Relaxed structures: W2IrAg

Hydrostatic pressure was applied to W2IrAg. The atoms and the lattice relaxed at each pressure.

W2IrAg (Pmm2), at 3 GPa, relaxed in PBE (Quantum ESPRESSO):
{"group": "Pmm2", "cell": {"a": 2.774, "b": 4.519, "c": 4.947}, "sites": [["Ag", "1d", 0.5, 0.5, 0.6608], ["Ir", "1c", 0.5, 0, 0.3352], ["W", "1a", 0, 0, 0.8404], ["W", "1b", 0, 0.5, 0.1636]]}

W2IrAg (Pmm2), at 6 GPa, relaxed in PBE (Quantum ESPRESSO):
{"group": "Pmm2", "cell": {"a": 2.764, "b": 4.504, "c": 4.927}, "sites": [["Ag", "1d", 0.5, 0.5, 0.6609], ["Ir", "1c", 0.5, 0, 0.3355], ["W", "1a", 0, 0, 0.8399], ["W", "1b", 0, 0.5, 0.1638]]}

W2IrAg (Pmm2), at 12 GPa, relaxed in PBE (Quantum ESPRESSO):
{"group": "Pmm2", "cell": {"a": 2.747, "b": 4.478, "c": 4.892}, "sites": [["Ag", "1d", 0.5, 0.5, 0.6611], ["Ir", "1c", 0.5, 0, 0.3359], ["W", "1a", 0, 0, 0.8391], ["W", "1b", 0, 0.5, 0.1639]]}
